Computed properties of Al3Sb2Se (Immm)

This crystal was built from Sc3Sb2Se (Immm) by replacing Sc by Al.

How was it computed?
Our DFT code relaxed the cell in r2SCAN, with our DFT code's soft PAW datasets, plane waves to 500 eV, Gaussian smearing of 0.1 eV. A copy was also relaxed with PBEsol (our DFT code), the machine-learned potential PET-OMAD-S and SG4 (VASP).

Computing times, on virtual CPUs of a shared AMD EPYC server
Method | k-points | One run
r2SCAN (our DFT code) | 9×9×9 | 62 s on 1 CPU
PBEsol (our DFT code) | 9×9×9 | 35 s on 1 CPU
SG4 (VASP) | 9×9×9 | not given
HSE12s+SOC (our DFT code) | 7×7×7 | 2.1 min on 16 CPUs
PET-OMAD-S | n/a | under 1 s on 1 CPU
One run is the wall time to compute the 6-atom cell from scratch, at fixed geometry with those k-points, plus any analysis of its bands, orbitals and charges, which differs between methods.

A machine-learned potential finds that this structure, once disturbed, distorts and gains at least 31 meV per atom. SG4 is a GGA for solids, built on the semiclassical atom's expansion to fourth order. The density of states is a broadened average over interpolated bands, and can be 20% or more from the value at the Fermi level itself.

What does the calculation predict?
Property | r2SCAN | PBEsol | PET-OMAD-S | SG4
Formation energy (eV/atom) | −0.181 | −0.182 | −0.165 | −0.161
Volume per atom (Å³) | 22.25 | 21.79 | 21.67 | 21.59
Bulk modulus (GPa) | 69 | 71 | 75 | n/a
Density of states at E_F (states/eV per atom) | 0.23 | 0.27 | n/a | 0.27
Shear modulus (GPa) | 45 | 40 | 35 | n/a
Debye temperature from elasticity (K) | 353 | 330 | 312 | n/a

It has no band gap in r2SCAN, and the states at the Fermi level are mainly Al s, Sb p and Al p. It has none in HSE12s+SOC either.

What is known of its stability?
At 0 K, PBEsol finds it unstable, with imaginary vibration at the zone centre (down to 79i cm⁻¹).

Where are the atoms?
The crystal is orthorhombic (Immm). Its primitive cell in POSCAR format:
Al3Sb2Se
1.0
-3.9837 0 0
0 5.603 0
1.9918 -2.8015 -5.9809
Al Se Sb
3 1 2
Direct
0 0 0
0.6593 0.6593 0.3186
0.3407 0.3407 0.6814
0 0.5 0
0.3351 0.8351 0.6701
0.6649 0.1649 0.3299